Crystal record: Cs2PbClI5 (I4mm)

Cs2PbClI5 was built from Cs2GeClBr5 (I4mm) by replacing Ge by Pb, then replacing Br by I.

Method
r2SCAN: meta-GGA DFT (our DFT code), gave the structure
PBEsol: plane-wave DFT (our DFT code), relaxed for itself
PET-OMat-S: machine-learned potential, relaxed for itself
r2SCAN+rVV10: meta-GGA DFT (our DFT code), relaxed for itself

Computing times, on virtual CPUs of a shared AMD EPYC server
Method | k-points | One run
r2SCAN (our DFT code) | 6×6×6 | 2.5 min on 1 CPU
PBEsol (our DFT code) | 6×6×6 | 94 s on 1 CPU
r2SCAN+rVV10 (our DFT code) | 6×6×6 | 58 s on 2 CPUs
TASK (VASP) | 6×6×6 | not given
HSE06 (our DFT code) | 6×6×6 | 89 s on 16 CPUs
PET-OMat-S | n/a | under 1 s on 1 CPU
One run is the wall time to compute the 9-atom cell from scratch, at fixed geometry with those k-points, plus any analysis of its bands, orbitals and charges, which differs between methods.

A machine-learned potential finds that this structure, once disturbed, distorts and gains at least 55 meV per atom. The formation energy's elemental references include the I2 molecule. The density of states is a broadened average over interpolated bands, and can be 20% or more from the value at the Fermi level itself.

Structure
The crystal is tetragonal (I4mm). Its primitive cell in POSCAR format:
Cs2PbClI5
1.0
-4.1574 4.1574 5.8801
4.1574 -4.1574 5.8801
4.1574 4.1574 -5.8801
Cl Pb I Cs
1 1 5 2
Direct
0.0256 0.0256 0
0.2467 0.2467 0
0.5024 0.5024 0
0.4997 0.4997 0.5054
0.4997 0.9943 0
0.9943 0.9943 0.4946
0.9943 0.4997 0
0.4992 0.9992 0.5
0.9992 0.4992 0.5

Stability
At 0 K, r2SCAN finds a vibration that is very soft or unstable.

Properties
Property | Method and value
Formation energy (eV/atom) | r2SCAN gives −1.222, PBEsol gives −1.096, PET-OMat-S gives −1.063, r2SCAN+rVV10 gives −1.323
Volume per atom (Å³) | r2SCAN gives 45.17, PBEsol gives 42.04, PET-OMat-S gives 47.15, r2SCAN+rVV10 gives 42.61
Density of states within 0.4 eV of E_F (states/eV per atom) | r2SCAN gives 0.56, PBEsol gives 0.57, r2SCAN+rVV10 gives 0.56

It has no band gap in r2SCAN, and the states at the Fermi level are mainly I p.